Crystal record: Ti2Fe3Pt3 (Pmmm)

This crystal was derived from V2Fe3Pt3 (Pmmm) by replacing V by Nb, then replacing Nb by Ti.

Structure relaxed by PBEsol in the program VASP. Relaxed separately: the machine-learned potential MACE-MPA-0.

Computing times, on virtual CPUs of a shared AMD EPYC server
Method | k-points | One run
PBEsol (VASP) | 10×10×5 | not given
r2SCAN (VASP) | 10×10×5 | not given
v2-sregTM (VASP) | 10×10×5 | not given
MACE-MPA-0 | n/a | under 1 s on 1 CPU
PBEsol+DMFT (w2dynamics) | 10×10×6 | 16 min on 16 CPUs
One run is the wall time to compute the 8-atom cell from scratch, at fixed geometry with those k-points, plus any analysis of its bands, orbitals and charges, which differs between methods. DMFT's k-points and times are for primitive cells, which can have fewer atoms, and one run covers its bands and all the iterations of its loop.

The spins were started parallel, and another order may lie lower.

data_Ti2Fe3Pt3
_symmetry_space_group_name_H-M 'Pmmm'
_symmetry_Int_Tables_number 47
_cell_length_a 3.745
_cell_length_b 3.792
_cell_length_c 7.536
_cell_angle_alpha 90
_cell_angle_beta 90
_cell_angle_gamma 90
loop_
_atom_site_label
_atom_site_fract_x
_atom_site_fract_y
_atom_site_fract_z
Ti1 0 0 0.2369
Fe1 0.5 0 0
Fe2 0 0.5 0
Fe3 0 0.5 0.5
Pt1 0.5 0 0.5
Pt2 0.5 0.5 0.2421

Formation energy (eV/atom): MACE-MPA-0 gives −0.563
Volume per atom (Å³): MACE-MPA-0 gives 13.95
Bulk modulus (GPa): MACE-MPA-0 gives 201

Dynamical mean-field theory (PBEsol+DMFT in w2dynamics; U = 6.6 eV and J = 0.82 eV on Fe d; U = 3.7 eV and J = 0.57 eV on Ti d) describes the paramagnet at 600 K. Such results depend on U and J. The paramagnet is a metal whose quasiparticles are damped, so its mass enhancement is rough. It has a mass enhancement of 3.0 and unscreened d moments of up to 1.8 μB.

At 0 K, MACE-MPA-0 finds no imaginary vibration in a supercell of 32 atoms.